Relaxed structures: InNaO

In InNaO, every Na atom was replaced by Li, Ag or Au. Each began in the structure of InNaO, and the atoms and the lattice relaxed within its symmetry.

InNaO (P4/mmm), unstable to distortion according to a learned potential, relaxed in PBE (Quantum ESPRESSO):
{"group": "P4/mmm", "cell": {"a": 3.423, "c": 4.498}, "sites": [["In", "1a", 0, 0, 0], ["Na", "1d", 0.5, 0.5, 0.5], ["O", "1b", 0, 0, 0.5]]}

InAgO (P4/mmm), held on the lattice of InNaO, relaxed in PBE (Quantum ESPRESSO):
{"group": "P4/mmm", "cell": {"a": 3.423, "c": 4.498}, "sites": [["Ag", "1d", 0.5, 0.5, 0.5], ["In", "1a", 0, 0, 0], ["O", "1b", 0, 0, 0.5]]}
